Relaxed structures: Pb3SeTe2

Biaxial strain was applied to Pb3SeTe2 in the (001) plane. Positive strain is tensile. Indices refer to the conventional cell of the ordered crystal (Immm). On the cubic axes of the simpler crystal in which Se and Te aren't told apart, (001) is of the type {110}. The atoms and the rest of the lattice relaxed, so that the only stress is the imposed one.

Pb3SeTe2 (Immm), relaxed in BEEF-vdW (VASP):
{"group": "Immm", "cell": {"a": 4.601, "b": 6.535, "c": 13.828}, "sites": [["Pb", "2a", 0, 0, 0], ["Pb", "4i", 0, 0, 0.3437], ["Se", "2d", 0, 0.5, 0], ["Te", "4j", 0, 0.5, 0.3296]]}

Pb3SeTe2 (Immm), relaxed in LDA (SIESTA):
{"group": "Immm", "cell": {"a": 4.447, "b": 6.31, "c": 13.353}, "sites": [["Pb", "2a", 0, 0, 0], ["Pb", "4i", 0, 0, 0.3438], ["Se", "2d", 0, 0.5, 0], ["Te", "4j", 0, 0.5, 0.3287]]}

Pb3SeTe2 (Immm), -1% biaxial strain in the (001) plane, relaxed in HSE06 (our DFT code):
{"group": "Immm", "cell": {"a": 4.475, "b": 6.356, "c": 13.676}, "sites": [["Pb", "2a", 0, 0, 0], ["Pb", "4i", 0, 0, 0.3438], ["Se", "2d", 0, 0.5, 0], ["Te", "4j", 0, 0.5, 0.3293]]}

Pb3SeTe2 (Immm), -1% biaxial strain in the (001) plane, relaxed in PBEsol (our DFT code):
{"group": "Immm", "cell": {"a": 4.425, "b": 6.282, "c": 13.521}, "sites": [["Pb", "2a", 0, 0, 0], ["Pb", "4i", 0, 0, 0.3442], ["Se", "2d", 0, 0.5, 0], ["Te", "4j", 0, 0.5, 0.3287]]}

Pb3SeTe2 (Immm), -1% biaxial strain in the (001) plane, relaxed in r2SCAN (our DFT code):
{"group": "Immm", "cell": {"a": 4.485, "b": 6.37, "c": 13.704}, "sites": [["Pb", "2a", 0, 0, 0], ["Pb", "4i", 0, 0, 0.3439], ["Se", "2d", 0, 0.5, 0], ["Te", "4j", 0, 0.5, 0.3294]]}

Pb3SeTe2 (Immm), -1% biaxial strain in the (001) plane, relaxed in BEEF-vdW (VASP):
{"group": "Immm", "cell": {"a": 4.555, "b": 6.47, "c": 13.924}, "sites": [["Pb", "2a", 0, 0, 0], ["Pb", "4i", 0, 0, 0.3438], ["Se", "2d", 0, 0.5, 0], ["Te", "4j", 0, 0.5, 0.3295]]}

Pb3SeTe2 (Immm), -1% biaxial strain in the (001) plane, relaxed in LDA (SIESTA):
{"group": "Immm", "cell": {"a": 4.403, "b": 6.247, "c": 13.452}, "sites": [["Pb", "2a", 0, 0, 0], ["Pb", "4i", 0, 0, 0.3438], ["Se", "2d", 0, 0.5, 0], ["Te", "4j", 0, 0.5, 0.3286]]}

Pb3SeTe2 (Immm), +1% biaxial strain in the (001) plane, relaxed in HSE06 (our DFT code):
{"group": "Immm", "cell": {"a": 4.565, "b": 6.484, "c": 13.492}, "sites": [["Pb", "2a", 0, 0, 0], ["Pb", "4i", 0, 0, 0.3438], ["Se", "2d", 0, 0.5, 0], ["Te", "4j", 0, 0.5, 0.3296]]}

Pb3SeTe2 (Immm), +1% biaxial strain in the (001) plane, relaxed in PBEsol (our DFT code):
{"group": "Immm", "cell": {"a": 4.515, "b": 6.409, "c": 13.332}, "sites": [["Pb", "2a", 0, 0, 0], ["Pb", "4i", 0, 0, 0.3441], ["Se", "2d", 0, 0.5, 0], ["Te", "4j", 0, 0.5, 0.329]]}

Pb3SeTe2 (Immm), +1% biaxial strain in the (001) plane, relaxed in r2SCAN (our DFT code):
{"group": "Immm", "cell": {"a": 4.576, "b": 6.499, "c": 13.516}, "sites": [["Pb", "2a", 0, 0, 0], ["Pb", "4i", 0, 0, 0.3439], ["Se", "2d", 0, 0.5, 0], ["Te", "4j", 0, 0.5, 0.3296]]}

Pb3SeTe2 (Immm), +1% biaxial strain in the (001) plane, relaxed in BEEF-vdW (VASP):
{"group": "Immm", "cell": {"a": 4.647, "b": 6.6, "c": 13.736}, "sites": [["Pb", "2a", 0, 0, 0], ["Pb", "4i", 0, 0, 0.3437], ["Se", "2d", 0, 0.5, 0], ["Te", "4j", 0, 0.5, 0.3297]]}

Pb3SeTe2 (Immm), +1% biaxial strain in the (001) plane, relaxed in LDA (SIESTA):
{"group": "Immm", "cell": {"a": 4.491, "b": 6.374, "c": 13.257}, "sites": [["Pb", "2a", 0, 0, 0], ["Pb", "4i", 0, 0, 0.3438], ["Se", "2d", 0, 0.5, 0], ["Te", "4j", 0, 0.5, 0.3288]]}

Pb3SeTe2 (Immm), +2% biaxial strain in the (001) plane, relaxed in HSE06 (our DFT code):
{"group": "Immm", "cell": {"a": 4.61, "b": 6.549, "c": 13.403}, "sites": [["Pb", "2a", 0, 0, 0], ["Pb", "4i", 0, 0, 0.3437], ["Se", "2d", 0, 0.5, 0], ["Te", "4j", 0, 0.5, 0.3297]]}

Pb3SeTe2 (Immm), +2% biaxial strain in the (001) plane, relaxed in PBEsol (our DFT code):
{"group": "Immm", "cell": {"a": 4.559, "b": 6.472, "c": 13.241}, "sites": [["Pb", "2a", 0, 0, 0], ["Pb", "4i", 0, 0, 0.3441], ["Se", "2d", 0, 0.5, 0], ["Te", "4j", 0, 0.5, 0.3291]]}

Pb3SeTe2 (Immm), +2% biaxial strain in the (001) plane, relaxed in r2SCAN (our DFT code):
{"group": "Immm", "cell": {"a": 4.621, "b": 6.563, "c": 13.425}, "sites": [["Pb", "2a", 0, 0, 0], ["Pb", "4i", 0, 0, 0.3439], ["Se", "2d", 0, 0.5, 0], ["Te", "4j", 0, 0.5, 0.3297]]}

Pb3SeTe2 (Immm), +2% biaxial strain in the (001) plane, relaxed in BEEF-vdW (VASP):
{"group": "Immm", "cell": {"a": 4.693, "b": 6.666, "c": 13.646}, "sites": [["Pb", "2a", 0, 0, 0], ["Pb", "4i", 0, 0, 0.3437], ["Se", "2d", 0, 0.5, 0], ["Te", "4j", 0, 0.5, 0.3298]]}

Pb3SeTe2 (Immm), +2% biaxial strain in the (001) plane, relaxed in LDA (SIESTA):
{"group": "Immm", "cell": {"a": 4.536, "b": 6.437, "c": 13.162}, "sites": [["Pb", "2a", 0, 0, 0], ["Pb", "4i", 0, 0, 0.3438], ["Se", "2d", 0, 0.5, 0], ["Te", "4j", 0, 0.5, 0.3289]]}

Pb3SeTe2 (Immm), +2% biaxial strain in the (001) plane, other dimensions held, relaxed in HSE06 (our DFT code):
{"group": "Immm", "cell": {"a": 4.61, "b": 6.549, "c": 13.582}, "sites": [["Pb", "2a", 0, 0, 0], ["Pb", "4i", 0, 0, 0.3437], ["Se", "2d", 0, 0.5, 0], ["Te", "4j", 0, 0.5, 0.3298]]}

Pb3SeTe2 (Immm), +2% biaxial strain in the (001) plane, other dimensions held, relaxed in PBEsol (our DFT code):
{"group": "Immm", "cell": {"a": 4.559, "b": 6.472, "c": 13.425}, "sites": [["Pb", "2a", 0, 0, 0], ["Pb", "4i", 0, 0, 0.344], ["Se", "2d", 0, 0.5, 0], ["Te", "4j", 0, 0.5, 0.3293]]}

Pb3SeTe2 (Immm), +2% biaxial strain in the (001) plane, other dimensions held, relaxed in r2SCAN (our DFT code):
{"group": "Immm", "cell": {"a": 4.621, "b": 6.563, "c": 13.61}, "sites": [["Pb", "2a", 0, 0, 0], ["Pb", "4i", 0, 0, 0.3439], ["Se", "2d", 0, 0.5, 0], ["Te", "4j", 0, 0.5, 0.3299]]}

Pb3SeTe2 (Immm), +2% biaxial strain in the (001) plane, other dimensions held, relaxed in BEEF-vdW (VASP):
{"group": "Immm", "cell": {"a": 4.693, "b": 6.666, "c": 13.828}, "sites": [["Pb", "2a", 0, 0, 0], ["Pb", "4i", 0, 0, 0.3437], ["Se", "2d", 0, 0.5, 0], ["Te", "4j", 0, 0.5, 0.33]]}

Pb3SeTe2 (Immm), +2% biaxial strain in the (001) plane, other dimensions held, relaxed in LDA (SIESTA):
{"group": "Immm", "cell": {"a": 4.536, "b": 6.437, "c": 13.352}, "sites": [["Pb", "2a", 0, 0, 0], ["Pb", "4i", 0, 0, 0.3437], ["Se", "2d", 0, 0.5, 0], ["Te", "4j", 0, 0.5, 0.3291]]}
